Relaxed structures: AlGa3As4

In AlGa3As4, one Al atom in 4 was replaced by Cd, Sn or Hg. All runs used one cell of 32 atoms, in which the atoms and the lattice relaxed.

Cd substituting for Al in AlGa3As4 (Pm-3m), 1 in 4, relaxed in PBEsol:
{"group": "Im-3m", "cell": {"a": 10.623}, "sites": [["Al", "6b", 0, 0, 0.5], ["As", "8c", 0.25, 0.25, 0.25], ["As", "12d", 0, 0.25, 0.5], ["As", "12e", 0, 0, 0.2606], ["Cd", "2a", 0, 0, 0], ["Ga", "24h", 0, 0.2495, 0.2495]]}

Sn substituting for Al in AlGa3As4 (Pm-3m), 1 in 4, relaxed in PBEsol:
{"group": "Im-3m", "cell": {"a": 10.649}, "sites": [["Al", "6b", 0, 0, 0.5], ["As", "8c", 0.25, 0.25, 0.25], ["As", "12d", 0, 0.25, 0.5], ["As", "12e", 0, 0, 0.2613], ["Ga", "24h", 0, 0.25, 0.25], ["Sn", "2a", 0, 0, 0]]}

Hg substituting for Al in AlGa3As4 (Pm-3m), 1 in 4, relaxed in PBEsol:
{"group": "Im-3m", "cell": {"a": 10.631}, "sites": [["Al", "6b", 0, 0, 0.5], ["As", "8c", 0.25, 0.25, 0.25], ["As", "12d", 0, 0.25, 0.5], ["As", "12e", 0, 0, 0.2606], ["Ga", "24h", 0, 0.2495, 0.2495], ["Hg", "2a", 0, 0, 0]]}
